Relaxed structures: Pd5AgSi

In Pd5AgSi, every Pd atom was replaced by Cu, Zn or Pt. Each began in the structure of Pd5AgSi, and the atoms and the lattice relaxed within its symmetry.

Pd5AgSi (P4/mmm), relaxed in optB88-vdW (VASP):
{"group": "P4/mmm", "cell": {"a": 3.974, "c": 6.982}, "sites": [["Ag", "1c", 0.5, 0.5, 0], ["Pd", "1a", 0, 0, 0], ["Pd", "4i", 0, 0.5, 0.2959], ["Si", "1b", 0, 0, 0.5]]}

Pd5AgSi (P4/mmm), relaxed in r2SCAN+SOC (our DFT code):
{"group": "P4/mmm", "cell": {"a": 3.949, "c": 6.909}, "sites": [["Ag", "1c", 0.5, 0.5, 0], ["Pd", "1a", 0, 0, 0], ["Pd", "4i", 0, 0.5, 0.2967], ["Si", "1b", 0, 0, 0.5]]}

Pd5AgSi (P4/mmm), relaxed in MS-PBEl (VASP):
{"group": "P4/mmm", "cell": {"a": 3.933, "c": 6.906}, "sites": [["Ag", "1c", 0.5, 0.5, 0], ["Pd", "1a", 0, 0, 0], ["Pd", "4i", 0, 0.5, 0.2964], ["Si", "1b", 0, 0, 0.5]]}

Cu5AgSi (P4/mmm), unstable to distortion according to a learned potential, relaxed in PBEsol (our DFT code) (doubtful: two programs disagree under PBEsol):
{"group": "P4/mmm", "cell": {"a": 3.859, "c": 6.162}, "sites": [["Ag", "1c", 0.5, 0.5, 0], ["Cu", "1a", 0, 0, 0], ["Cu", "4i", 0, 0.5, 0.2871], ["Si", "1b", 0, 0, 0.5]]}

Cu5AgSi (P4/mmm), unstable to distortion according to a learned potential, relaxed in optB88-vdW (VASP):
{"group": "P4/mmm", "cell": {"a": 3.9, "c": 6.361}, "sites": [["Ag", "1c", 0.5, 0.5, 0], ["Cu", "1a", 0, 0, 0], ["Cu", "4i", 0, 0.5, 0.2874], ["Si", "1b", 0, 0, 0.5]]}

Cu5AgSi (P4/mmm), unstable to distortion according to a learned potential, relaxed in r2SCAN+SOC (our DFT code):
{"group": "P4/mmm", "cell": {"a": 3.919, "c": 6.066}, "sites": [["Ag", "1c", 0.5, 0.5, 0], ["Cu", "1a", 0, 0, 0], ["Cu", "4i", 0, 0.5, 0.2869], ["Si", "1b", 0, 0, 0.5]]}

Cu5AgSi (P4/mmm), unstable to distortion according to a learned potential, relaxed in MS-PBEl (VASP):
{"group": "P4/mmm", "cell": {"a": 3.919, "c": 6.063}, "sites": [["Ag", "1c", 0.5, 0.5, 0], ["Cu", "1a", 0, 0, 0], ["Cu", "4i", 0, 0.5, 0.2869], ["Si", "1b", 0, 0, 0.5]]}

Cu5AgSi (P4/mmm), unstable to distortion according to a learned potential, relaxed in HSE06 (our DFT code):
{"group": "P4/mmm", "cell": {"a": 4.067, "c": 5.857}, "sites": [["Ag", "1c", 0.5, 0.5, 0], ["Cu", "1a", 0, 0, 0], ["Cu", "4i", 0, 0.5, 0.2863], ["Si", "1b", 0, 0, 0.5]]}

Cu5AgSi (P4/mmm), unstable to distortion according to a learned potential, relaxed in HISS (our DFT code) (doubtful: it relaxed to a cell whose proportions differ from the given one's by over 8%):
{"group": "P4/mmm", "cell": {"a": 4.089, "c": 5.78}, "sites": [["Ag", "1c", 0.5, 0.5, 0], ["Cu", "1a", 0, 0, 0], ["Cu", "4i", 0, 0.5, 0.2859], ["Si", "1b", 0, 0, 0.5]]}

Zn5AgSi (P4/mmm), relaxed in PBEsol (our DFT code):
{"group": "P4/mmm", "cell": {"a": 3.972, "c": 6.83}, "sites": [["Ag", "1c", 0.5, 0.5, 0], ["Si", "1b", 0, 0, 0.5], ["Zn", "1a", 0, 0, 0], ["Zn", "4i", 0, 0.5, 0.2763]]}

Zn5AgSi (P4/mmm), relaxed in optB88-vdW (VASP):
{"group": "P4/mmm", "cell": {"a": 4.031, "c": 7.086}, "sites": [["Ag", "1c", 0.5, 0.5, 0], ["Si", "1b", 0, 0, 0.5], ["Zn", "1a", 0, 0, 0], ["Zn", "4i", 0, 0.5, 0.278]]}

Zn5AgSi (P4/mmm), relaxed in r2SCAN+SOC (our DFT code):
{"group": "P4/mmm", "cell": {"a": 3.99, "c": 6.879}, "sites": [["Ag", "1c", 0.5, 0.5, 0], ["Si", "1b", 0, 0, 0.5], ["Zn", "1a", 0, 0, 0], ["Zn", "4i", 0, 0.5, 0.277]]}

Zn5AgSi (P4/mmm), relaxed in MS-PBEl (VASP):
{"group": "P4/mmm", "cell": {"a": 4.03, "c": 6.82}, "sites": [["Ag", "1c", 0.5, 0.5, 0], ["Si", "1b", 0, 0, 0.5], ["Zn", "1a", 0, 0, 0], ["Zn", "4i", 0, 0.5, 0.2764]]}

Zn5AgSi (P4/mmm), relaxed in HSE06 (our DFT code):
{"group": "P4/mmm", "cell": {"a": 4.03, "c": 7.003}, "sites": [["Ag", "1c", 0.5, 0.5, 0], ["Si", "1b", 0, 0, 0.5], ["Zn", "1a", 0, 0, 0], ["Zn", "4i", 0, 0.5, 0.2791]]}

Zn5AgSi (P4/mmm), relaxed in HISS (our DFT code):
{"group": "P4/mmm", "cell": {"a": 4.008, "c": 6.981}, "sites": [["Ag", "1c", 0.5, 0.5, 0], ["Si", "1b", 0, 0, 0.5], ["Zn", "1a", 0, 0, 0], ["Zn", "4i", 0, 0.5, 0.2799]]}

Pt5AgSi (P4/mmm), relaxed in optB88-vdW (VASP):
{"group": "P4/mmm", "cell": {"a": 3.96, "c": 7.175}, "sites": [["Ag", "1c", 0.5, 0.5, 0], ["Pt", "1a", 0, 0, 0], ["Pt", "4i", 0, 0.5, 0.295], ["Si", "1b", 0, 0, 0.5]]}

Pt5AgSi (P4/mmm), relaxed in MS-PBEl (VASP):
{"group": "P4/mmm", "cell": {"a": 3.905, "c": 7.043}, "sites": [["Ag", "1c", 0.5, 0.5, 0], ["Pt", "1a", 0, 0, 0], ["Pt", "4i", 0, 0.5, 0.2943], ["Si", "1b", 0, 0, 0.5]]}

Pt5AgSi (P4/mmm), relaxed in HISS (our DFT code):
{"group": "P4/mmm", "cell": {"a": 3.905, "c": 7.085}, "sites": [["Ag", "1c", 0.5, 0.5, 0], ["Pt", "1a", 0, 0, 0], ["Pt", "4i", 0, 0.5, 0.2972], ["Si", "1b", 0, 0, 0.5]]}

Cu5AgSi (P4/mmm), held on the lattice of Pd5AgSi, relaxed in r2SCAN (our DFT code):
{"group": "P4/mmm", "cell": {"a": 3.947, "c": 6.916}, "sites": [["Ag", "1c", 0.5, 0.5, 0], ["Cu", "1a", 0, 0, 0], ["Cu", "4i", 0, 0.5, 0.2911], ["Si", "1b", 0, 0, 0.5]]}

Cu5AgSi (P4/mmm), held on the lattice of Pd5AgSi, relaxed in PBEsol (our DFT code):
{"group": "P4/mmm", "cell": {"a": 3.919, "c": 6.855}, "sites": [["Ag", "1c", 0.5, 0.5, 0], ["Cu", "1a", 0, 0, 0], ["Cu", "4i", 0, 0.5, 0.288], ["Si", "1b", 0, 0, 0.5]]}

Cu5AgSi (P4/mmm), held on the lattice of Pd5AgSi, relaxed in optB88-vdW (VASP):
{"group": "P4/mmm", "cell": {"a": 3.974, "c": 6.982}, "sites": [["Ag", "1c", 0.5, 0.5, 0], ["Cu", "1a", 0, 0, 0], ["Cu", "4i", 0, 0.5, 0.2883], ["Si", "1b", 0, 0, 0.5]]}

Cu5AgSi (P4/mmm), held on the lattice of Pd5AgSi, relaxed in r2SCAN+SOC (our DFT code):
{"group": "P4/mmm", "cell": {"a": 3.949, "c": 6.909}, "sites": [["Ag", "1c", 0.5, 0.5, 0], ["Cu", "1a", 0, 0, 0], ["Cu", "4i", 0, 0.5, 0.2909], ["Si", "1b", 0, 0, 0.5]]}

Cu5AgSi (P4/mmm), held on the lattice of Pd5AgSi, relaxed in MS-PBEl (VASP):
{"group": "P4/mmm", "cell": {"a": 3.933, "c": 6.905}, "sites": [["Ag", "1c", 0.5, 0.5, 0], ["Cu", "1a", 0, 0, 0], ["Cu", "4i", 0, 0.5, 0.2881], ["Si", "1b", 0, 0, 0.5]]}

Cu5AgSi (P4/mmm), held on the lattice of Pd5AgSi, relaxed in HSE06 (our DFT code):
{"group": "P4/mmm", "cell": {"a": 3.966, "c": 6.866}, "sites": [["Ag", "1c", 0.5, 0.5, 0], ["Cu", "1a", 0, 0, 0], ["Cu", "4i", 0, 0.5, 0.2923], ["Si", "1b", 0, 0, 0.5]]}

Cu5AgSi (P4/mmm), held on the lattice of Pd5AgSi, relaxed in HISS (our DFT code):
{"group": "P4/mmm", "cell": {"a": 3.96, "c": 6.865}, "sites": [["Ag", "1c", 0.5, 0.5, 0], ["Cu", "1a", 0, 0, 0], ["Cu", "4i", 0, 0.5, 0.294], ["Si", "1b", 0, 0, 0.5]]}
